Relaxed structures: Ag3Ga2

In Ag3Ga2, every Ag atom was replaced by Zn, Cd or Au. Each began in the structure of Ag3Ga2, and the atoms and the lattice relaxed within its symmetry.

Ag3Ga2 (P-3m1), relaxed in PBEsol (our DFT code):
{"group": "P-3m1", "cell": {"a": 4.353, "c": 5.396}, "sites": [["Ag", "1a", 0, 0, 0], ["Ag", "2d", "1/3", "2/3", 0.3499], ["Ga", "2d", "1/3", "2/3", 0.8337]]}

Ag3Ga2 (P-3m1), relaxed in AM05 (Quantum ESPRESSO):
{"group": "P-3m1", "cell": {"a": 4.349, "c": 5.385}, "sites": [["Ag", "1a", 0, 0, 0], ["Ag", "2d", "1/3", "2/3", 0.3502], ["Ga", "2d", "1/3", "2/3", 0.8347]]}

Ag3Ga2 (P-3m1), relaxed in r2SCAN (GPAW):
{"group": "P-3m1", "cell": {"a": 4.387, "c": 5.439}, "sites": [["Ag", "1a", 0, 0, 0], ["Ag", "2d", "1/3", "2/3", 0.3529], ["Ga", "2d", "1/3", "2/3", 0.8372]]}

Ag3Ga2 (P-3m1), relaxed in MS-B86bl (VASP):
{"group": "P-3m1", "cell": {"a": 4.387, "c": 5.426}, "sites": [["Ag", "1a", 0, 0, 0], ["Ag", "2d", "1/3", "2/3", 0.3476], ["Ga", "2d", "1/3", "2/3", 0.8309]]}

Ag3Ga2 (P-3m1), relaxed in HSE06 (our DFT code):
{"group": "P-3m1", "cell": {"a": 4.489, "c": 5.343}, "sites": [["Ag", "1a", 0, 0, 0], ["Ag", "2d", "1/3", "2/3", 0.3564], ["Ga", "2d", "1/3", "2/3", 0.8476]]}

Ag3Ga2 (P-3m1), relaxed in HISS+SOC (our DFT code):
{"group": "P-3m1", "cell": {"a": 4.474, "c": 5.33}, "sites": [["Ag", "1a", 0, 0, 0], ["Ag", "2d", "1/3", "2/3", 0.3582], ["Ga", "2d", "1/3", "2/3", 0.8499]]}

Ag3Ga2 (P-3m1), relaxed in LDA (CP2K):
{"group": "P-3m1", "cell": {"a": 4.317, "c": 5.36}, "sites": [["Ag", "1a", 0, 0, 0], ["Ag", "2d", "1/3", "2/3", 0.347], ["Ga", "2d", "1/3", "2/3", 0.8298]]}

Zn3Ga2 (P-3m1), unstable to distortion according to a learned potential, relaxed in r2SCAN (GPAW):
{"group": "P-3m1", "cell": {"a": 4.115, "c": 5.929}, "sites": [["Ga", "2d", "1/3", "2/3", 0.8155], ["Zn", "1a", 0, 0, 0], ["Zn", "2d", "1/3", "2/3", 0.3763]]}

Zn3Ga2 (P-3m1), unstable to distortion according to a learned potential, relaxed in MS-B86bl (VASP):
{"group": "P-3m1", "cell": {"a": 4.136, "c": 5.891}, "sites": [["Ga", "2d", "1/3", "2/3", 0.8187], ["Zn", "1a", 0, 0, 0], ["Zn", "2d", "1/3", "2/3", 0.3743]]}

Zn3Ga2 (P-3m1), unstable to distortion according to a learned potential, relaxed in HSE06 (our DFT code):
{"group": "P-3m1", "cell": {"a": 4.208, "c": 5.931}, "sites": [["Ga", "2d", "1/3", "2/3", 0.8212], ["Zn", "1a", 0, 0, 0], ["Zn", "2d", "1/3", "2/3", 0.3713]]}

Zn3Ga2 (P-3m1), unstable to distortion according to a learned potential, relaxed in HISS+SOC (our DFT code):
{"group": "P-3m1", "cell": {"a": 4.181, "c": 5.883}, "sites": [["Ga", "2d", "1/3", "2/3", 0.8198], ["Zn", "1a", 0, 0, 0], ["Zn", "2d", "1/3", "2/3", 0.3694]]}

Cd3Ga2 (P-3m1), unstable to distortion according to a learned potential, relaxed in AM05 (Quantum ESPRESSO):
{"group": "P-3m1", "cell": {"a": 4.518, "c": 6.07}, "sites": [["Cd", "1a", 0, 0, 0], ["Cd", "2d", "1/3", "2/3", 0.3602], ["Ga", "2d", "1/3", "2/3", 0.8244]]}

Cd3Ga2 (P-3m1), unstable to distortion according to a learned potential, relaxed in r2SCAN (GPAW):
{"group": "P-3m1", "cell": {"a": 4.515, "c": 6.282}, "sites": [["Cd", "1a", 0, 0, 0], ["Cd", "2d", "1/3", "2/3", 0.3613], ["Ga", "2d", "1/3", "2/3", 0.8162]]}

Cd3Ga2 (P-3m1), unstable to distortion according to a learned potential, relaxed in MS-B86bl (VASP):
{"group": "P-3m1", "cell": {"a": 4.556, "c": 6.254}, "sites": [["Cd", "1a", 0, 0, 0], ["Cd", "2d", "1/3", "2/3", 0.3622], ["Ga", "2d", "1/3", "2/3", 0.8226]]}

Cd3Ga2 (P-3m1), unstable to distortion according to a learned potential, relaxed in HSE06 (our DFT code):
{"group": "P-3m1", "cell": {"a": 4.597, "c": 6.28}, "sites": [["Cd", "1a", 0, 0, 0], ["Cd", "2d", "1/3", "2/3", 0.3575], ["Ga", "2d", "1/3", "2/3", 0.8211]]}

Cd3Ga2 (P-3m1), unstable to distortion according to a learned potential, relaxed in HISS+SOC (our DFT code):
{"group": "P-3m1", "cell": {"a": 4.567, "c": 6.261}, "sites": [["Cd", "1a", 0, 0, 0], ["Cd", "2d", "1/3", "2/3", 0.3564], ["Ga", "2d", "1/3", "2/3", 0.8189]]}

Cd3Ga2 (P-3m1), unstable to distortion according to a learned potential, relaxed in LDA (CP2K):
{"group": "P-3m1", "cell": {"a": 4.435, "c": 6.215}, "sites": [["Cd", "1a", 0, 0, 0], ["Cd", "2d", "1/3", "2/3", 0.3634], ["Ga", "2d", "1/3", "2/3", 0.8164]]}

Au3Ga2 (P-3m1), unstable to distortion according to a learned potential, relaxed in PBEsol (our DFT code) (doubtful):
{"group": "P-3m1", "cell": {"a": 4.369, "c": 5.56}, "sites": [["Au", "1a", 0, 0, 0], ["Au", "2d", "1/3", "2/3", 0.2214], ["Ga", "2d", "1/3", "2/3", 0.6865]]}

Au3Ga2 (P-3m1), unstable to distortion according to a learned potential, relaxed in r2SCAN (GPAW):
{"group": "P-3m1", "cell": {"a": 4.396, "c": 5.655}, "sites": [["Au", "1a", 0, 0, 0], ["Au", "2d", "1/3", "2/3", 0.2281], ["Ga", "2d", "1/3", "2/3", 0.6867]]}

Au3Ga2 (P-3m1), unstable to distortion according to a learned potential, relaxed in MS-B86bl (VASP):
{"group": "P-3m1", "cell": {"a": 4.382, "c": 5.562}, "sites": [["Au", "1a", 0, 0, 0], ["Au", "2d", "1/3", "2/3", 0.2236], ["Ga", "2d", "1/3", "2/3", 0.6921]]}

Au3Ga2 (P-3m1), unstable to distortion according to a learned potential, relaxed in HSE06 (our DFT code):
{"group": "P-3m1", "cell": {"a": 4.442, "c": 5.508}, "sites": [["Au", "1a", 0, 0, 0], ["Au", "2d", "1/3", "2/3", 0.2155], ["Ga", "2d", "1/3", "2/3", 0.6841]]}

Au3Ga2 (P-3m1), unstable to distortion according to a learned potential, relaxed in HISS+SOC (our DFT code):
{"group": "P-3m1", "cell": {"a": 4.421, "c": 5.422}, "sites": [["Au", "1a", 0, 0, 0], ["Au", "2d", "1/3", "2/3", 0.2114], ["Ga", "2d", "1/3", "2/3", 0.683]]}

Cd3Ga2 (P-3m1), held on the lattice of Ag3Ga2, relaxed in PBEsol (our DFT code):
{"group": "P-3m1", "cell": {"a": 4.353, "c": 5.396}, "sites": [["Cd", "1a", 0, 0, 0], ["Cd", "2d", "1/3", "2/3", 0.3542], ["Ga", "2d", "1/3", "2/3", 0.8317]]}

Cd3Ga2 (P-3m1), held on the lattice of Ag3Ga2, relaxed in r2SCAN (GPAW):
{"group": "P-3m1", "cell": {"a": 4.387, "c": 5.439}, "sites": [["Cd", "1a", 0, 0, 0], ["Cd", "2d", "1/3", "2/3", 0.352], ["Ga", "2d", "1/3", "2/3", 0.8283]]}

Cd3Ga2 (P-3m1), held on the lattice of Ag3Ga2, relaxed in MS-B86bl (VASP):
{"group": "P-3m1", "cell": {"a": 4.387, "c": 5.424}, "sites": [["Cd", "1a", 0, 0, 0], ["Cd", "2d", "1/3", "2/3", 0.3523], ["Ga", "2d", "1/3", "2/3", 0.8298]]}

Cd3Ga2 (P-3m1), held on the lattice of Ag3Ga2, relaxed in HSE06 (our DFT code):
{"group": "P-3m1", "cell": {"a": 4.49, "c": 5.344}, "sites": [["Cd", "1a", 0, 0, 0], ["Cd", "2d", "1/3", "2/3", 0.3566], ["Ga", "2d", "1/3", "2/3", 0.8435]]}

Cd3Ga2 (P-3m1), held on the lattice of Ag3Ga2, relaxed in HISS+SOC (our DFT code):
{"group": "P-3m1", "cell": {"a": 4.473, "c": 5.331}, "sites": [["Cd", "1a", 0, 0, 0], ["Cd", "2d", "1/3", "2/3", 0.3552], ["Ga", "2d", "1/3", "2/3", 0.8419]]}
